Relaxed structures: MoCSi

In MoCSi, one C atom in 9 was replaced by Al, Ga or As. All runs used one cell of 27 atoms, in which the atoms and the lattice relaxed.

Al substituting for C in MoCSi (I4mm), 1 in 9, relaxed in r2SCAN:
{"group": "I4mm", "cell": {"a": 8.95, "c": 8.679}, "sites": [["Al", "2a", 0, 0, 0.3965], ["C", "8c", 0.1656, 0.1656, 0.7513], ["C", "8d", 0, 0.3316, 0.2578], ["Mo", "2a", 0, 0, 0.7086], ["Mo", "8c", 0.1701, 0.1701, 0.2144], ["Mo", "8d", 0, 0.3359, 0.7107], ["Si", "2a", 0, 0, 0.0231], ["Si", "8c", 0.1852, 0.1852, 0.516], ["Si", "8d", 0, 0.3241, 0.0178]]}

Al substituting for C in MoCSi (I4mm), 1 in 9, relaxed in PBEsol:
{"group": "I4mm", "cell": {"a": 8.86, "c": 8.536}, "sites": [["Al", "2a", 0, 0, 0.3903], ["C", "8c", 0.1658, 0.1658, 0.762], ["C", "8d", 0, 0.3315, 0.2662], ["Mo", "2a", 0, 0, 0.7076], ["Mo", "8c", 0.1705, 0.1705, 0.2099], ["Mo", "8d", 0, 0.3348, 0.7088], ["Si", "2a", 0, 0, 0.016], ["Si", "8c", 0.1841, 0.1841, 0.512], ["Si", "8d", 0, 0.3291, 0.0126]]}

Ga substituting for C in MoCSi (I4mm), 1 in 9, relaxed in r2SCAN:
{"group": "I4mm", "cell": {"a": 8.953, "c": 8.688}, "sites": [["C", "8c", 0.166, 0.166, 0.7478], ["C", "8d", 0, 0.3311, 0.2589], ["Ga", "2a", 0, 0, 0.4007], ["Mo", "2a", 0, 0, 0.7131], ["Mo", "8c", 0.1696, 0.1696, 0.2165], ["Mo", "8d", 0, 0.3368, 0.7096], ["Si", "2a", 0, 0, 0.0216], ["Si", "8c", 0.1879, 0.1879, 0.515], ["Si", "8d", 0, 0.3261, 0.0183]]}

Ga substituting for C in MoCSi (I4mm), 1 in 9, relaxed in PBEsol:
{"group": "I4mm", "cell": {"a": 8.868, "c": 8.546}, "sites": [["C", "8c", 0.1661, 0.1661, 0.7577], ["C", "8d", 0, 0.3313, 0.2668], ["Ga", "2a", 0, 0, 0.3942], ["Mo", "2a", 0, 0, 0.7109], ["Mo", "8c", 0.1698, 0.1698, 0.2123], ["Mo", "8d", 0, 0.3355, 0.708], ["Si", "2a", 0, 0, 0.0156], ["Si", "8c", 0.1858, 0.1858, 0.5118], ["Si", "8d", 0, 0.3296, 0.0132]]}

As substituting for C in MoCSi (I4mm), 1 in 9, relaxed in r2SCAN:
{"group": "I4mm", "cell": {"a": 8.984, "c": 8.673}, "sites": [["As", "2a", 0, 0, 0.4039], ["C", "8c", 0.166, 0.166, 0.7388], ["C", "8d", 0, 0.3326, 0.26], ["Mo", "2a", 0, 0, 0.7155], ["Mo", "8c", 0.1662, 0.1662, 0.2237], ["Mo", "8d", 0, 0.3383, 0.7086], ["Si", "2a", 0, 0, 0.0214], ["Si", "8c", 0.1983, 0.1983, 0.5131], ["Si", "8d", 0, 0.3264, 0.0207]]}

As substituting for C in MoCSi (I4mm), 1 in 9, relaxed in PBEsol:
{"group": "I4mm", "cell": {"a": 8.876, "c": 8.515}, "sites": [["As", "2a", 0, 0, 0.3931], ["C", "8c", 0.1663, 0.1663, 0.7565], ["C", "8d", 0, 0.3322, 0.2693], ["Mo", "2a", 0, 0, 0.7091], ["Mo", "8c", 0.1676, 0.1676, 0.2153], ["Mo", "8d", 0, 0.3358, 0.7062], ["Si", "2a", 0, 0, 0.0124], ["Si", "8c", 0.1905, 0.1905, 0.5113], ["Si", "8d", 0, 0.3304, 0.0129]]}
